Relaxed structures: SiGe

One point defect at a time was put into strained SiGe: Si vacancy; Ge-on-Si antisite; Si-on-Ge antisite. The perfect cell has 32 atoms. Its lattice was held, and the atoms relaxed.

A neutral Si vacancy in SiGe (Pmma), under -1.2% of biaxial strain in the (100) plane ({110} on the underlying cubic axes), 32-atom cell, relaxed in PBEsol (GPAW):
{"group": "Fmm2", "cell": {"a": 15.551, "b": 15.804, "c": 10.97}, "sites": [["Ge", "8d", 0.1064, 0, 0.5865], ["Ge", "8d", 0.1244, 0, 0.1294], ["Ge", "16e", 0.12, 0.1231, 0.2645], ["Ge", "16e", 0.1229, 0.1193, 0.7401], ["Ge", "16e", 0.1233, 0.2475, 0.1265], ["Si", "4a", 0, 0, 0.9965], ["Si", "8b", 0.25, 0.25, 0.4968], ["Si", "8c", 0, 0.1147, 0.4102], ["Si", "8c", 0, 0.1233, 0.873], ["Si", "8c", 0, 0.2477, 0.9954], ["Si", "8d", 0.2495, 0, 0.9975], ["Si", "16e", 0.2469, 0.1234, 0.8762]]}

A neutral Ge-on-Si antisite in SiGe (Pmma), under -1.2% of biaxial strain in the (100) plane ({110} on the underlying cubic axes), 32-atom cell, relaxed in PBEsol (GPAW):
{"group": "Fmm2", "cell": {"a": 15.551, "b": 15.804, "c": 10.97}, "sites": [["Ge", "4a", 0, 0, 0.4964], ["Ge", "8d", 0.1247, 0, 0.1228], ["Ge", "8d", 0.127, 0, 0.6248], ["Ge", "16e", 0.1252, 0.2498, 0.6224], ["Ge", "16e", 0.1252, 0.1253, 0.7528], ["Ge", "16e", 0.1253, 0.1253, 0.2518], ["Si", "4a", 0, 0, 0.9965], ["Si", "8b", 0.25, 0.25, 0.4965], ["Si", "8c", 0, 0.1247, 0.8784], ["Si", "8c", 0, 0.1271, 0.3764], ["Si", "8c", 0, 0.2494, 0.9966], ["Si", "8d", 0.2495, 0, 0.9966], ["Si", "16e", 0.2499, 0.1251, 0.3788]]}

A neutral Si-on-Ge antisite in SiGe (Pmma), under -1.2% of biaxial strain in the (100) plane ({110} on the underlying cubic axes), 32-atom cell, relaxed in PBEsol (GPAW):
{"group": "Fmm2", "cell": {"a": 15.551, "b": 15.804, "c": 10.97}, "sites": [["Ge", "4a", 0, 0, 0.9977], ["Ge", "8b", 0.25, 0.25, 0.4977], ["Ge", "8c", 0, 0.123, 0.6252], ["Ge", "8c", 0, 0.1253, 0.1273], ["Ge", "8c", 0, 0.2495, 0.4978], ["Ge", "8d", 0.2494, 0, 0.4978], ["Ge", "16e", 0.2498, 0.1249, 0.1276], ["Si", "4a", 0, 0, 0.4975], ["Si", "8d", 0.123, 0, 0.3736], ["Si", "8d", 0.1253, 0, 0.8715], ["Si", "16e", 0.1247, 0.1248, 0.254], ["Si", "16e", 0.1247, 0.1247, 0.7529], ["Si", "16e", 0.1248, 0.2498, 0.8713]]}
